Trigonal MoNbCN from first principles

This crystal was derived from ZrNbCN (R3m; itself made from ZrN by substitution) by replacing Zr by Mo.

The geometry is from PBEsol (GPAW, 850 eV cutoff) under symmetry constraints. Values from the machine-learned potential SevenNet-l3i5 and r2SCAN (VASP) follow a separate relaxation.

Computing times, on virtual CPUs of a shared server
Method | k-points | One run
PBEsol (GPAW) | 13×13×13 | 4.2 min on 8 CPUs
r2SCAN (VASP) | 13×13×13 | not given
SevenNet-l3i5 | n/a | under 1 s on 1 CPU
One run is the wall time to compute the 4-atom cell from scratch, at fixed geometry with those k-points, plus any analysis of its bands, orbitals and charges, which differs between methods.

The density of states is a broadened average over interpolated bands, and can be 20% or more from the value at the Fermi level itself. The formation energy's elemental references include diamond-cubic C. The Fermi velocity is from interpolated bands, which at times puts it 10 to 20% too low.

{"space_group": "R3m (No. 160, hexagonal axes)", "abc_angstrom": [3.106, 3.106, 15.147], "angles": [90, 90, 120], "sites": [["C", "3a", 0, 0, 0.0027], ["N", "3a", 0, 0, 0.5048], ["Mo", "3a", 0, 0, 0.7378], ["Nb", "3a", 0, 0, 0.2547]]}

Formation energy (eV/atom): PBEsol gives −0.554, SevenNet-l3i5 gives −0.362, r2SCAN gives −0.561
Volume per atom (Å³): PBEsol gives 10.55, SevenNet-l3i5 gives 10.86, r2SCAN gives 10.83
Density of states at E_F (states/eV per atom): PBEsol gives 0.39, r2SCAN gives 0.37
Highest phonon at Γ (cm⁻¹): SevenNet-l3i5 gives 645
Mean Fermi velocity (10⁵ m/s): PBEsol gives 5.2, r2SCAN gives 5.4

It has no band gap in PBEsol, and the states at the Fermi level are mainly Mo d.

At 0 K, local-orbital PBEsol in the program SIESTA finds no imaginary vibration at the zone centre, though SevenNet-l3i5 finds it unstable, with imaginary vibration at the zone centre (down to 119i cm⁻¹).